Relaxed structures: Zr2N

The amount of Nb in Zr2N was varied, by putting it in place of one Zr atom in cells of 24, 12 and 6 atoms. In each cell the atoms and the lattice relaxed.

Zr2N (P42/mnm), relaxed in MS2 (VASP):
{"group": "P4_2/mnm", "cell": {"a": 5.399, "c": 3.294}, "sites": [["N", "2a", 0, 0, 0], ["Zr", "4f", 0.2039, 0.7961, 0.5]]}

Nb substituting for Zr in Zr2N (P42/mnm), 6.25% Nb, relaxed in PBEsol (VASP):
{"group": "Imm2", "cell": {"a": 7.595, "b": 13.054, "c": 7.54}, "sites": [["N", "2a", 0, 0, 0.0077], ["N", "2b", 0, 0.5, 0.9993], ["N", "4d", 0, 0.1226, 0.4973], ["N", "4d", 0, 0.25, 0.9989], ["N", "4d", 0, 0.3746, 0.4992], ["Nb", "2a", 0, 0, 0.2982], ["Zr", "2a", 0, 0, 0.7054], ["Zr", "2b", 0, 0.5, 0.296], ["Zr", "2b", 0, 0.5, 0.7031], ["Zr", "4d", 0, 0.2483, 0.7027], ["Zr", "4d", 0, 0.2496, 0.2956], ["Zr", "8e", 0.2038, 0.1247, 0.0043], ["Zr", "8e", 0.2048, 0.3757, 0.9965]]}

Nb substituting for Zr in Zr2N (P42/mnm), 12.5% Nb, relaxed in PBEsol (VASP):
12
Lattice="-5.3335 0.0422 3.25 0.0422 -5.3335 3.25 5.3335 -0.0422 3.25" pbc="T T T"
Zr 1.105 -1.097 1.626
N 0.08 -5.296 3.25
Nb 1.618 -3.757 3.25
Zr -1.577 -1.577 3.25
Zr 3.771 -1.605 3.25
N -0.011 -0.011 3.25
N 2.668 -2.708 4.846
Zr -1.055 -4.229 4.876
N -2.665 -2.665 4.904
Zr 1.105 -1.097 4.873
Zr 1.604 -3.771 6.5
Zr -1.055 -4.229 8.123

Nb substituting for Zr in Zr2N (P42/mnm), 25% Nb, relaxed in PBEsol (VASP):
6
Lattice="0 0 3.2252 5.2965 -0.0815 0 -0.0815 5.2965 0" pbc="T T T"
N 0.026 0.026 0
Nb 1.544 1.544 0
Zr 3.67 3.67 0
Zr 4.194 1.035 1.613
N 2.569 2.569 1.613
Zr 1.035 4.194 1.613

Nb substituting for Zr in Zr2N (P42/mnm), 25% Nb, relaxed in PBE (GPAW):
6
Lattice="0 0 3.251 5.3356 -0.0801 0 -0.0801 5.3356 0" pbc="T T T"
N 0.024 0.024 0
Nb 1.555 1.555 0
Zr 3.698 3.698 0
Zr 4.225 1.044 1.626
N 2.592 2.592 1.626
Zr 1.044 4.225 1.626

Nb substituting for Zr in Zr2N (P42/mnm), 25% Nb, relaxed in MS2 (VASP):
6
Lattice="0 0 3.244 5.3201 -0.0795 0 -0.0795 5.3201 0" pbc="T T T"
N 0.024 0.024 0
Nb 1.548 1.548 0
Zr 3.689 3.689 0
Zr 4.211 1.044 1.622
N 2.585 2.585 1.622
Zr 1.044 4.211 1.622
